Crystal record: LaYIrGa (Amm2)

The starting structure is a calculated one from the Alexandria database (agm005206711).

r2SCAN: meta-GGA DFT (our DFT code), gave the structure
HSE06: hybrid DFT (our DFT code), at the r2SCAN geometry
PBEsol: plane-wave DFT (our DFT code), relaxed for itself
PET-OMat-S: machine-learned potential, relaxed for itself

Computing times, on virtual CPUs of a shared AMD EPYC server
Method | k-points | One run
r2SCAN (our DFT code) | 9×10×10 | 82 s on 1 CPU
r2SCAN (VASP) | 9×10×10 | not given
PBEsol (our DFT code) | 9×10×10 | 44 s on 1 CPU
r2SCAN+SOC (our DFT code) | 9×10×10 | 92 s on 2 CPUs
HSE06 (our DFT code) | 9×10×10 | 2.3 min on 8 CPUs
HISS (our DFT code) | 9×10×10 | 68 s on 8 CPUs
PET-OMat-S | n/a | under 1 s on 1 CPU
One run is the wall time to compute the 4-atom cell from scratch, at fixed geometry with those k-points, plus any analysis of its bands, orbitals and charges, which differs between methods.

The Fermi velocity is from interpolated bands, which at times puts it 10 to 20% too low. HSE06 tends to make a metal's bands too wide and its moments too large, so a GGA is often nearer to measurement. The density of states is a broadened average over interpolated bands, and can be 20% or more from the value at the Fermi level itself.

The crystal is orthorhombic (Amm2). Its primitive cell in POSCAR format:
LaYIrGa
1.0
4.3901 0 0
0 2.146 5.146
0 -2.146 5.146
Ga Y La Ir
1 1 1 1
Direct
0.5 0.4124 0.4124
0.5 0.7151 0.7151
0 0.0026 0.0026
0 0.2763 0.2763

At 0 K, PBEsol finds no imaginary vibration at the zone centre, though PET-OMat-S finds a vibration that is very soft or unstable.

Property | r2SCAN | HSE06 | PBEsol | PET-OMat-S
Formation energy (eV/atom) | −0.755 | n/a | −0.651 | −0.686
Volume per atom (Å³) | 24.24 | n/a | 23.37 | 24.36
Bulk modulus (GPa) | n/a | n/a | 83 | 75
Density of states at E_F (states/eV per atom) | 0.74 | 0.63 | 0.83 | n/a
Shear modulus (GPa) | n/a | n/a | 22 | 18
Debye temperature from elasticity (K) | n/a | n/a | 188 | 168
Highest phonon at Γ (cm⁻¹) | n/a | n/a | 197 | 187
Mean Fermi velocity (10⁵ m/s) | 3.5 | 4.1 | 3.1 | n/a

It has no band gap in r2SCAN. It has none in HSE06 or HISS either.